Relaxed structures: AgBiW2O8

One point defect at a time was put into AgBiW2O8: O interstitial; Ag interstitial; W interstitial. The perfect cell has 24 atoms. Its lattice was held, and the atoms relaxed.

A neutral O interstitial in AgBiW2O8 (C2/m), 24-atom cell, relaxed in r2SCAN:
25
Lattice="-4.4807 0 5.7272 5.0981 -5.5307 -0.0205 5.0981 5.5307 -0.0205" pbc="T T T"
W 2.81 0.029 0.065
Bi 5.106 3.208 0.107
O 6.383 -1.354 0.419
O 6.471 1.398 0.531
O 8.848 -0.071 0.898
O 1.784 -1.296 1.334
O 1.82 1.395 1.289
O 3.8 0.036 1.913
O 4.034 -2.804 2.013
O 4.338 2.609 2.04
Ag 6.071 0.264 2.707
W 2.886 -1.727 2.837
W 2.935 1.726 2.786
Ag -0.28 0.212 2.928
O 2.233 3.51 3.015
O 1.735 -2.823 3.622
O 1.339 2.531 3.633
O 1.965 0.019 3.712
O 3.97 -1.285 4.324
O 3.888 1.414 4.382
O -3.162 0.053 4.809
O -0.729 -1.366 5.148
O -0.697 1.396 5.138
W 2.913 0.009 5.57
Bi 0.624 -3.112 5.684

A neutral O interstitial in AgBiW2O8 (C2/m), 24-atom cell, relaxed in PBEsol:
25
Lattice="-4.5075 0 5.662 5.1084 -5.554 -0.0361 5.1084 5.554 -0.0361" pbc="T T T"
W 2.805 0.023 0.015
Bi 5.103 3.221 0.085
O 6.386 -1.363 0.414
O 6.479 1.402 0.53
O 8.873 -0.089 0.93
O 1.828 1.385 1.23
O 1.783 -1.29 1.276
O 3.803 0.022 1.874
O 4.031 -2.808 1.976
O 4.354 2.581 2.012
Ag 6.063 0.334 2.625
W 2.933 1.708 2.745
W 2.882 -1.714 2.785
Ag -0.27 0.277 2.911
O 2.243 3.49 2.957
O 1.719 -2.81 3.565
O 1.324 2.535 3.566
O 1.957 0.022 3.657
O 3.961 -1.283 4.286
O 3.877 1.404 4.352
O -3.192 0.049 4.679
O -0.705 1.394 5.04
O -0.746 -1.379 5.062
W 2.91 0.001 5.528
Bi 0.609 -3.125 5.6

A neutral Ag interstitial in AgBiW2O8 (C2/m), 24-atom cell, relaxed in r2SCAN:
25
Lattice="-4.4807 0 5.7272 5.0981 -5.5307 -0.0205 5.0981 5.5307 -0.0205" pbc="T T T"
Bi 5.098 -3.179 -0.021
Bi 5.098 3.29 -0.021
W 2.803 -0.054 0.136
O 6.458 -1.441 0.503
O 6.501 1.331 0.529
O 8.948 -0.154 0.801
O 1.745 1.289 1.34
O 1.727 -1.397 1.382
O 3.741 -0.068 1.914
O 4.012 -2.907 2.022
O 4.077 2.707 2.042
Ag 5.83 0.668 2.714
W 2.858 -1.815 2.843
W 2.858 1.652 2.843
Ag 2.858 4.648 2.843
Ag -0.114 0.668 2.972
O 1.639 2.707 3.645
O 1.704 -2.907 3.664
O 1.974 -0.068 3.772
O 3.989 -1.397 4.304
O 3.97 1.289 4.347
O -3.232 -0.154 4.885
O -0.742 -1.441 5.183
O -0.786 1.331 5.157
W 2.913 -0.054 5.551

A neutral Ag interstitial in AgBiW2O8 (C2/m), 24-atom cell, relaxed in PBEsol:
25
Lattice="-4.5075 0 5.662 5.1084 -5.554 -0.0361 5.1084 5.554 -0.0361" pbc="T T T"
Bi 5.108 -3.226 -0.036
Bi 5.108 3.311 -0.036
W 2.814 -0.064 0.093
O 6.469 -1.462 0.489
O 6.506 1.338 0.519
O 8.989 -0.151 0.789
O 1.732 -1.391 1.333
O 1.744 1.28 1.295
O 3.746 -0.068 1.876
O 4.019 -2.915 1.991
O 4.073 2.725 2.003
Ag 5.83 0.686 2.653
W 2.855 -1.815 2.795
W 2.855 1.655 2.795
Ag 2.855 4.68 2.795
Ag -0.12 0.686 2.937
O 1.69 -2.915 3.599
O 1.636 2.725 3.587
O 1.964 -0.068 3.714
O 3.978 -1.391 4.257
O 3.965 1.28 4.294
O -3.279 -0.151 4.801
O -0.759 -1.462 5.101
O -0.797 1.338 5.071
W 2.896 -0.064 5.497

A neutral W interstitial in AgBiW2O8 (C2/m), 24-atom cell, relaxed in r2SCAN:
25
Lattice="-4.4807 0 5.7272 5.0981 -5.5307 -0.0205 5.0981 5.5307 -0.0205" pbc="T T T"
Bi 5.098 -2.694 -0.021
Bi 5.098 3.181 -0.021
W 2.718 0.076 0.073
O 6.371 1.335 0.514
O 6.7 -1.393 1.081
O 8.753 -0.236 1.246
O 1.673 1.304 1.183
O 1.834 -1.381 1.252
O 3.813 -0.092 1.9
O 4.207 2.765 2.03
O 4.022 -2.853 2.067
W 2.858 -1.734 2.843
Ag 5.86 0.613 2.766
W 2.858 1.557 2.843
W 2.858 3.957 2.843
Ag -0.144 0.613 2.92
O 1.694 -2.853 3.619
O 1.508 2.765 3.657
O 1.903 -0.092 3.786
O 3.881 -1.381 4.434
O -3.037 -0.236 4.44
O 4.043 1.304 4.503
O -0.984 -1.393 4.605
O -0.655 1.335 5.172
W 2.998 0.076 5.613

A neutral W interstitial in AgBiW2O8 (C2/m), 24-atom cell, relaxed in PBEsol:
25
Lattice="-4.5075 0 5.662 5.1084 -5.554 -0.0361 5.1084 5.554 -0.0361" pbc="T T T"
Bi 5.108 -2.668 -0.036
Bi 5.108 3.226 -0.036
W 2.697 0.124 0.097
O 6.38 1.343 0.494
O 6.746 -1.366 1.082
O 1.608 1.375 1.09
O 1.828 -1.369 1.23
O 8.798 -0.214 1.198
O 3.856 -0.161 1.862
O 4.017 -2.919 2.026
O 4.155 2.761 1.963
Ag 5.853 0.609 2.697
W 2.855 -1.786 2.795
W 2.855 1.475 2.795
W 2.855 3.954 2.795
Ag -0.143 0.609 2.892
O 1.693 -2.919 3.564
O 1.555 2.761 3.627
O 1.853 -0.161 3.728
O 3.882 -1.369 4.36
O -3.089 -0.214 4.392
O -1.037 -1.366 4.508
O 4.101 1.375 4.5
O -0.671 1.343 5.096
W 3.012 0.124 5.493
